Computed properties of MnPtNi2 (I-4m2)

This crystal was modelled from FePtNi2 (I-4m2) by replacing Fe by Mn.

Structure relaxed by r2SCAN in the program VASP. Also run on that structure: OFR2 (VASP). Relaxed separately: PBEsol (VASP) and the machine-learned potential SevenNet-0.

Computing times, on virtual CPUs of a shared AMD EPYC server
Method | k-points | One run
r2SCAN (VASP) | 13×13×13 | not given
PBEsol (VASP) | 13×13×13 | not given
OFR2 (VASP) | 13×13×13 | not given
RPA@PBEsol (VASP) | n/a | not given
SevenNet-0 | n/a | under 1 s on 1 CPU
PBEsol+DMFT (w2dynamics) | 10×10×10 | 21 min on 8 CPUs
One run is the wall time to compute the 4-atom cell from scratch, at fixed geometry with those k-points, plus any analysis of its bands, orbitals and charges, which differs between methods. The RPA's time for a cell covers about twenty starts of its program, on the primitive cell and several k-meshes, which count as one run. DMFT's k-points and times are for primitive cells, which can have fewer atoms, and one run covers its bands and all the iterations of its loop.

r2SCAN tends to overstate a metal's moments. The formation energy's elemental references include antiferromagnetic fcc Mn. OFR2 is an orbital-free form of r2SCAN, made for metals, which takes the density's Laplacian in place of the kinetic energy density. The density of states is a broadened average over interpolated bands, and can be 20% or more from the value at the Fermi level itself. Bulk MnPtNi2 (MnPtNi2) was computed with parallel spins. At its relaxed geometry under PBEsol, the lower of two antiparallel starts ends about 135 meV per magnetic atom lower, so the moment, gap and stability given are not the ground state's. That test may not hold for r2SCAN, which finds much larger moments.

The crystal is tetragonal, I-4m2 (No. 119), with a = 3.716 Å, c = 7.365 Å. Its sites are Mn 2a (0, 0, 0); Ni 2b (0, 0, 1/2), 2d (1/2, 0, 1/4); Pt 2c (0, 1/2, 1/4).

Property | Method and value
Formation energy (eV/atom) | r2SCAN gives −0.294, PBEsol gives −0.157, SevenNet-0 gives −0.189
Spin moment per atom (μB) | r2SCAN gives 1.40, PBEsol gives 0.78, OFR2 gives 1.27
Volume per atom (Å³) | r2SCAN gives 12.71, PBEsol gives 11.97, SevenNet-0 gives 12.70
Bulk modulus (GPa) | SevenNet-0 gives 128
Density of states within 0.4 eV of E_F (states/eV per atom) | r2SCAN gives 0.87, PBEsol gives 1.44, OFR2 gives 1.24

It has no band gap in r2SCAN, and the states at the Fermi level are mainly Ni d. Dynamical mean-field theory (PBEsol+DMFT in w2dynamics; U = 6 eV and J = 0.76 eV on Mn d; U = 8.5 eV and J = 0.93 eV on Ni d) describes the paramagnet at 600 K. Such results depend on U and J. The paramagnet is a metal whose carriers scatter off the localised d electrons of Mn, so no mass enhancement is given. It has unscreened d moments of up to 3.6 μB.

At 0 K, SevenNet-0 finds no imaginary vibration in a supercell of 32 atoms. The RPA's numerical error is about 5 meV per atom in a crystal with a clear gap and 15 in one without (40 in a magnetic metal), or at times three times that, so it doesn't resolve smaller differences. Its formation energies count from magnetic elements whose own energies can be 0.1 to 0.2 eV per atom off. In RPA@PBEsol (VASP), at the r2SCAN geometry and so with some strain energy, this crystal's formation energy from the elements is −0.229 eV/atom.